Crystal record: CdBeH2F2 (Cmmm)

This crystal was built from MgZnH2F2 (Cmmm; itself made from MgF2 by substitution) by replacing Mg by Cd, then replacing Zn by Be.

Method
The geometry is from PBE+D3(BJ) (VASP, 520 eV cutoff) under symmetry constraints.

Computing times, on virtual CPUs of a shared server
Method | k-points | One run
PBE+D3(BJ) (VASP) | 6×6×8 | 79 s on 1 CPU
One run is the wall time to compute the 6-atom cell from scratch, at fixed geometry with those k-points, plus any analysis of its bands, orbitals and charges, which differs between methods.

A machine-learned potential finds that this structure, once disturbed, distorts and gains at least 112 meV per atom.

Structure
The crystal is orthorhombic (Cmmm). Its primitive cell in JSON:
{"lattice_angstrom": [[2.9697, -3.4104, 0.0], [2.9697, 3.4104, 0.0], [0.0, 0.0, 3.5501]], "species": ["H", "H", "F", "F", "Cd", "Be"], "fractional": [[0.7914, 0.7914, 0.5], [0.2086, 0.2086, 0.5], [0.2119, 0.7881, 0.0], [0.7881, 0.2119, 0.0], [0.5, 0.5, 0.5], [0.0, 0.0, 0.0]]}

Properties
Property | PBE+D3(BJ)
Band gap (eV) | 3.21
Formation energy (eV/atom) | −1.154
Volume per atom (Å³) | 11.98
Harmonic-mean hole mass (m_e) | 1.56

In PBE+D3(BJ) the gap is nearly direct; the valence edge is mainly H s and Cd p. In GPAW, PBE+D3(BJ) gives a harmonic-mean hole mass of 0.87 m_e. Local-orbital vdW-DF-C09 in the program SIESTA disagrees on the harmonic-mean hole mass, giving 1.07 m_e.